VBPO (P4/nmm)

VBPO was modelled from VBAsO (P4/nmm) by replacing As by P.

Structure relaxed by r2SCAN in the program VASP. Relaxed separately: PBEsol (VASP) and the machine-learned potential SevenNet-0.

Computing times, on virtual CPUs of a shared Intel Xeon server
Method | k-points | One run
r2SCAN (VASP) | 11×11×4 | not given
PBEsol (VASP) | 11×11×4 | not given
MS2 (VASP) | 11×11×4 | not given
HSE06 (VASP) | 6×6×3 | not given
SevenNet-0 | n/a | under 1 s on 1 CPU
PBEsol+DMFT (w2dynamics) | 12×12×6 | 6 min on 8 CPUs
One run is the wall time to compute the 8-atom cell from scratch, at fixed geometry with those k-points, plus any analysis of its bands, orbitals and charges, which differs between methods. DMFT's k-points and times are for primitive cells, which can have fewer atoms, and one run covers its bands and all the iterations of its loop.

A machine-learned potential finds that this structure, once disturbed, distorts and gains at least 314 meV per atom. The formation energy's elemental references include orthorhombic P. Optical values are for the mean permittivity over polarisations, from direct transitions, broadened by 0.1 eV or more, and lack excitons, local fields and phonons. They have a k-mesh of their own (18×18×6), which can leave them a few per cent off. Free electrons have Gaussian fillings of 0.2 eV here, and an assumed damping of 0.1 eV. In tests on known metals, the reflectance of orange or red light was typically 5 points off, but up to 30 in coloured ones such as copper and gold. Where d or f shells are partly filled, semilocal DFT can put their empty levels several eV too low, or make an insulator a metal, and the spectrum is then far off. In tests on known crystals, the index and extinction at 193 nm were typically 0.1 off, and at times 0.6. The density of states is a broadened average over interpolated bands, and can be 20% or more from the value at the Fermi level itself. Bulk VBPO was computed with parallel spins. At its relaxed geometry under PBEsol, the lower of two antiparallel starts ends within 15 meV per magnetic atom, so the true order is left open.

The crystal is tetragonal (P4/nmm). Its primitive cell in extended XYZ format, in Å:
8
Lattice="3.4853 0 0 0 3.4853 0 0 0 8.2393" pbc="T T T"
B 0 0 0
B 1.743 1.743 0
O 0 0 4.12
O 1.743 1.743 4.12
V 1.743 0 3.179
V 0 1.743 5.06
P 1.743 0 7.121
P 0 1.743 1.118

Property | r2SCAN | PBEsol | SevenNet-0
Formation energy (eV/atom) | −0.680 | −0.490 | n/a
Spin moment per atom (μB) | 0.64 | 0.60 | n/a
Volume per atom (Å³) | 12.51 | 11.70 | 11.83
Reflectance at 589 nm (%) | 32.9 | 46.8 | n/a
Refractive index at 589 nm | 2.92 | 2.99 | n/a
Extinction coefficient at 193 nm | 1.85 | 2.05 | n/a
Density of states at E_F (states/eV per atom) | 0.29 | 0.49 | n/a

It has no band gap in r2SCAN, and the states at the Fermi level are mainly V d. Dynamical mean-field theory (PBEsol+DMFT in w2dynamics; U = 5.8 eV and J = 0.64 eV on V d; a static U of 8 eV on O p and 2 eV on P p) describes the paramagnet at 600 K. Such results depend on U and J, and some true Mott insulators stay metals. The paramagnet is a bad metal, in which d electrons of V scatter too strongly to form quasiparticles, so it has no mass enhancement. It has unscreened d moments of up to 2.4 μB.

At 0 K, SevenNet-0 finds it unstable, with imaginary vibration at the zone centre (down to 148i cm⁻¹).